Crystal record: Sc3Fe8Ga (R3m)

The starting structure is a calculated one from the Alexandria database (agm003586316).

How was it computed?
Structure relaxed by PBEsol in our DFT code. Also run on that structure: r2SCAN (VASP). Relaxed separately: the machine-learned potential PET-OMat-S.

Computing times, on virtual CPUs of a shared AMD EPYC server
Method | k-points | One run
PBEsol (our DFT code) | 7×7×7 | 1.7 min on 2 CPUs
r2SCAN (VASP) | 7×7×7 | not given
OFR2 (VASP) | 7×7×7 | not given
HSE06 (our DFT code) | 7×7×7 | 2.6 min on 16 CPUs
HSE12 (our DFT code) | 7×7×7 | 3.8 min on 16 CPUs
PET-OMat-S | n/a | under 1 s on 1 CPU
PBEsol+DMFT (w2dynamics) | 8×8×8 | not given
One run is the wall time to compute the 12-atom cell from scratch, at fixed geometry with those k-points, plus any analysis of its bands, orbitals and charges, which differs between methods. DMFT's k-points and times are for primitive cells, which can have fewer atoms, and one run covers its bands and all the iterations of its loop.

The density of states is a broadened average over interpolated bands, and can be 20% or more from the value at the Fermi level itself. Bulk Sc3Fe8Ga was computed with parallel spins. At its relaxed geometry under PBEsol, one antiparallel start ends about 45 meV per magnetic atom higher, and no other order was tried.

Where are the atoms?
The crystal is trigonal (R3m). Its primitive cell in POSCAR format:
Sc3Fe8Ga
1.0
4.7888 0 0
-2.3944 -4.1472 0
0 2.7648 -7.8465
Sc Fe Ga
3 8 1
Direct
0 0 0.9999
0.127 0.2539 0.3809
0.5052 0.0104 0.5156
0.3146 0.6292 0.9437
0.8146 0.6292 0.4438
0.5663 0.6321 0.6979
0.0658 0.6321 0.6979
0.0658 0.1316 0.6979
0.0609 0.6257 0.1906
0.5648 0.6257 0.1906
0.5648 0.1297 0.1906
0.628 0.2559 0.8839

What is known of its stability?
At 0 K, PBEsol finds no imaginary vibration at the zone centre.

What does the calculation predict?
Property | Method and value
Formation energy (eV/atom) | PBEsol gives −0.266, PET-OMat-S gives −0.231
Bulk modulus (GPa) | PBEsol gives 162, PET-OMat-S gives 81
Density of states within 0.4 eV of E_F (states/eV per atom) | PBEsol gives 0.85, r2SCAN gives 0.69
Shear modulus (GPa) | PBEsol gives 76, PET-OMat-S gives 64

The hybrid HSE12 in our DFT code disagrees on the density of states within 0.4 eV of E_F, giving 0.36 states/eV per atom. The hybrid HSE06 in our DFT code disagrees on the density of states within 0.4 eV of E_F, giving 0.46 states/eV per atom.